Computed properties of Zr2Ti3N5 (Immm)

This crystal was derived from Hf2Ti3N5 (Immm; itself made from TiN by substitution) by replacing Hf by Zr.

Method
VASP relaxed the cell in PBEsol, with PBE PAW potentials (N, Ti_sv, Zr_sv), a 520 eV cutoff, Gaussian smearing of 0.1 eV. A copy was also relaxed with the machine-learned potential PET-OMat-S.

Computing times, on virtual CPUs of a shared server
Method | k-points | One run
PBEsol (VASP) | 9×9×9 | 2.5 min on 4 CPUs
PET-OMat-S | n/a | under 1 s on 1 CPU
One run is the wall time to compute the 10-atom cell from scratch, at fixed geometry with those k-points, plus any analysis of its bands, orbitals and charges, which differs between methods.

The density of states is a broadened average over interpolated bands, and can be 20% or more from the value at the Fermi level itself.

Properties
Property | PBEsol | PET-OMat-S
Formation energy (eV/atom) | −1.905 | −1.746
Volume per atom (Å³) | 10.37 | 10.69
Bulk modulus (GPa) | n/a | 254
Density of states at E_F (states/eV per atom) | 0.37 | n/a

It has no band gap in PBEsol, and the states at the Fermi level are mainly Ti d and Zr d.

Stability
At 0 K, PET-OMat-S finds no imaginary vibration in a supercell of 80 atoms.

Structure
The crystal is orthorhombic (Immm). Its primitive cell in JSON:
{"lattice_angstrom": [[0.0, -3.0719, 0.0], [0.0, 0.0, 4.3834], [-7.6994, 1.5359, -2.1917]], "species": ["N", "N", "N", "N", "N", "Ti", "Ti", "Ti", "Zr", "Zr"], "fractional": [[0.5934, 0.0934, 0.1868], [0.0, 0.5, 0.0], [0.4066, 0.9066, 0.8132], [0.806, 0.306, 0.6119], [0.194, 0.694, 0.3881], [0.5947, 0.5947, 0.1894], [0.0, 0.0, 0.0], [0.4053, 0.4053, 0.8106], [0.8033, 0.8033, 0.6067], [0.1967, 0.1967, 0.3933]]}